Relaxed structures: SnPtO4

Sheets with different numbers of (100) layers were taken from layered SnPtO4, stacked as in the bulk. Indices refer to the conventional cell of the ordered crystal (C2/m). On the hexagonal axes of the simpler crystal in which Sn and Pt aren't told apart, (100) is of the type {0001}. Each sheet stands free in vacuum, and its atoms and in-plane lattice relaxed.

SnPtO4 (C2/m), relaxed in rVV10 (our DFT code):
{"group": "C2/m", "cell": {"a": 8.582, "b": 3.244, "c": 5.59, "beta": 103.07}, "sites": [["O", "4i", 0.114, 0.5, 0.8852], ["O", "4i", 0.1187, 0, 0.3634], ["Pt", "2a", 0, 0, 0], ["Sn", "2d", 0, 0.5, 0.5]]}

SnPtO4 (C2/m), relaxed in r2SCAN+D3(BJ) (our DFT code):
{"group": "C2/m", "cell": {"a": 8.595, "b": 3.172, "c": 5.465, "beta": 102.64}, "sites": [["O", "4i", 0.1118, 0.5, 0.8824], ["O", "4i", 0.116, 0, 0.3641], ["Pt", "2a", 0, 0, 0], ["Sn", "2d", 0, 0.5, 0.5]]}

A sheet of SnPtO4 (C2/m), 1 layer, relaxed in HSE06+D3 (VASP):
6
Lattice="5.425 0 0 0 3.1413 0 0 0 14.9846" pbc="T T F"
O 1.763 0 6.519
O 4.576 1.571 6.541
Pt 0 0 7.492
Sn 2.713 1.571 7.492
O 0.849 1.571 8.444
O 3.662 0 8.465

A sheet of SnPtO4 (C2/m), 1 layer, relaxed in rVV10 (our DFT code):
6
Lattice="5.5533 0 0 0 3.2161 0 0 0 14.9846" pbc="T T F"
O 1.797 0 6.489
O 4.694 1.608 6.509
Pt 0 0 7.492
Sn 2.777 1.608 7.492
O 3.756 0 8.496
O 0.86 1.608 8.475

A sheet of SnPtO4 (C2/m), 1 layer, relaxed in r2SCAN+D3(BJ) (our DFT code):
6
Lattice="5.4379 0 0 0 3.1518 0 0 0 14.9846" pbc="T T F"
O 1.769 0 6.509
O 4.588 1.576 6.53
Pt 0 0 7.492
Sn 2.719 1.576 7.492
O 3.669 0 8.476
O 0.85 1.576 8.455

A sheet of SnPtO4 (C2/m), 2 layers, relaxed in HSE06+D3 (VASP):
12
Lattice="5.4316 0 0 0 3.1468 0 0 0 19.1646" pbc="T T F"
O 1.769 0 6.43
O 4.572 1.573 6.446
Pt 5.428 0 7.388
Sn 2.712 1.573 7.409
O 0.839 1.573 8.331
O 3.674 0 8.371
O 0.104 0 10.833
O 2.701 1.573 10.793
Sn 3.663 0 11.756
Pt 0.946 1.573 11.777
O 1.803 0 12.719
O 4.606 1.573 12.734

A sheet of SnPtO4 (C2/m), 2 layers, relaxed in rVV10 (our DFT code):
12
Lattice="5.5723 0 0 0 3.2304 0 0 0 19.1646" pbc="T T F"
O 1.81 0 6.498
O 4.683 1.615 6.501
Pt 5.562 0 7.462
Sn 2.774 1.615 7.516
O 0.834 1.615 8.436
O 3.786 0 8.493
O 0.134 0 10.729
O 2.754 1.615 10.672
Sn 3.765 0 11.648
Pt 0.978 1.615 11.702
O 1.857 0 12.664
O 4.73 1.615 12.666

A sheet of SnPtO4 (C2/m), 2 layers, relaxed in r2SCAN+D3(BJ) (our DFT code):
12
Lattice="5.4518 0 0 0 3.1623 0 0 0 19.1646" pbc="T T F"
O 1.783 0 6.505
O 4.583 1.581 6.512
Pt 5.447 0 7.458
Sn 2.721 1.581 7.499
O 0.834 1.581 8.412
O 3.694 0 8.461
O 2.704 1.581 10.704
O 0.113 0 10.753
Sn 3.678 0 11.666
Pt 0.951 1.581 11.707
O 1.816 0 12.652
O 4.616 1.581 12.66

A sheet of SnPtO4 (C2/m), 3 layers, relaxed in HSE06+D3 (VASP):
18
Lattice="5.4337 0 0 0 3.1485 0 0 0 23.3447" pbc="T T F"
O 1.768 0 6.342
O 4.573 1.574 6.357
Pt 5.43 0 7.299
Sn 2.712 1.574 7.319
O 0.839 1.574 8.242
O 3.674 0 8.28
O 0.093 0 10.737
O 2.706 1.574 10.703
Sn 3.66 0 11.672
Pt 0.944 1.574 11.672
O 1.794 0 12.608
O 4.615 1.574 12.642
O 3.647 0 15.065
O 1.048 1.574 15.103
Pt 1.891 0 16.046
Sn 4.609 1.574 16.025
O 0.119 0 17.003
O 2.747 1.574 16.987

A sheet of SnPtO4 (C2/m), 3 layers, relaxed in rVV10 (our DFT code):
18
Lattice="5.5775 0 0 0 3.2341 0 0 0 23.3447" pbc="T T F"
O 1.812 0 6.489
O 4.691 1.617 6.493
Pt 5.568 0 7.455
Sn 2.779 1.617 7.504
O 0.837 1.617 8.427
O 3.788 0 8.479
O 0.106 0 10.715
O 2.765 1.617 10.674
Sn 3.757 0 11.672
Pt 0.968 1.617 11.672
O 1.831 0 12.629
O 4.749 1.617 12.671
O 3.727 0 14.865
O 1.1 1.617 14.918
Sn 4.736 1.617 15.841
Pt 1.946 0 15.89
O 0.125 0 16.855
O 2.823 1.617 16.852

A sheet of SnPtO4 (C2/m), 3 layers, relaxed in r2SCAN+D3(BJ) (our DFT code):
18
Lattice="5.4559 0 0 0 3.1653 0 0 0 23.3447" pbc="T T F"
O 1.784 0 6.49
O 4.589 1.583 6.499
Pt 5.453 0 7.444
Sn 2.724 1.583 7.482
O 3.697 0 8.443
O 0.837 1.583 8.396
O 0.095 0 10.732
O 2.716 1.583 10.695
Sn 3.675 0 11.672
Pt 0.947 1.583 11.672
O 1.8 0 12.613
O 4.635 1.583 12.65
O 3.654 0 14.902
O 1.058 1.583 14.948
Pt 1.898 0 15.901
Sn 4.626 1.583 15.863
O 2.762 1.583 16.846
O 0.111 0 16.854
